Relaxed structures: SiGe

The crystal structure of SiGe was changed from R3m to zinc blende, NiAs type or wurtzite. The composition was held, and the atoms and the lattice relaxed within each structure's symmetry.

SiGe (R3m), relaxed in PBE (VASP):
{"group": "R3m", "cell": {"a": 3.961, "c": 67.905}, "sites": [["Ge", "3a", 0, 0, 0.1417], ["Ge", "3a", 0, 0, 0.2498], ["Ge", "3a", 0, 0, 0.2863], ["Ge", "3a", 0, 0, 0.5703], ["Ge", "3a", 0, 0, 0.7149], ["Ge", "3a", 0, 0, 0.8212], ["Ge", "3a", 0, 0, 0.9658], ["Si", "3a", 0, 0, 0.0015], ["Si", "3a", 0, 0, 0.106], ["Si", "3a", 0, 0, 0.3935], ["Si", "3a", 0, 0, 0.4283], ["Si", "3a", 0, 0, 0.5346], ["Si", "3a", 0, 0, 0.6791], ["Si", "3a", 0, 0, 0.8569]]}
